Computed properties of Ta3Ir3Cu4 (P3m1)

This crystal was modelled from Ti3Co3Cu4 (P3m1; itself made from Ti by substitution) by replacing Ti by Ta, then replacing Co by Ir.

Method
Structure relaxed by r2SCAN in the program VASP. Relaxed separately: the machine-learned potential MACE-MPA-0.

Computing times, on virtual CPUs of a shared Intel Xeon server
Method | k-points | One run
r2SCAN (VASP) | 13×13×2 | not given
r2SCAN (GPAW) | 13×13×2 | 11 min on 8 CPUs
r2SCAN-L (VASP) | 13×13×2 | not given
MACE-MPA-0 | n/a | under 1 s on 1 CPU
One run is the wall time to compute the 10-atom cell from scratch, at fixed geometry with those k-points, plus any analysis of its bands, orbitals and charges, which differs between methods.

The density of states is a broadened average over interpolated bands, and can be 20% or more from the value at the Fermi level itself.

Structure
data_Ta3Ir3Cu4
_symmetry_space_group_name_H-M 'P3m1'
_symmetry_Int_Tables_number 156
_cell_length_a 2.754
_cell_length_b 2.754
_cell_length_c 22.234
_cell_angle_alpha 90
_cell_angle_beta 90
_cell_angle_gamma 120
loop_
_atom_site_label
_atom_site_fract_x
_atom_site_fract_y
_atom_site_fract_z
Ta1 0.3333 0.6667 0.048
Ta2 0.3333 0.6667 0.4475
Ta3 0.3333 0.6667 0.6543
Ir1 0.6667 0.3333 0.1497
Ir2 0.3333 0.6667 0.2504
Ir3 0.3333 0.6667 0.8509
Cu1 0.6667 0.3333 0.3466
Cu2 0.6667 0.3333 0.5508
Cu3 0.6667 0.3333 0.7553
Cu4 0.6667 0.3333 0.9465

Properties
Formation energy (eV/atom): r2SCAN gives 0.149, MACE-MPA-0 gives 0.149
Volume per atom (Å³): r2SCAN gives 14.60, MACE-MPA-0 gives 14.67
Bulk modulus (GPa): MACE-MPA-0 gives 182
Density of states at E_F (states/eV per atom): r2SCAN gives 0.88

It has no band gap in r2SCAN, and the states at the Fermi level are mainly Ir d and Ta d.

Stability
At 0 K, MACE-MPA-0 finds no imaginary vibration in a supercell of 40 atoms. In r2SCAN it is unstable against its elements.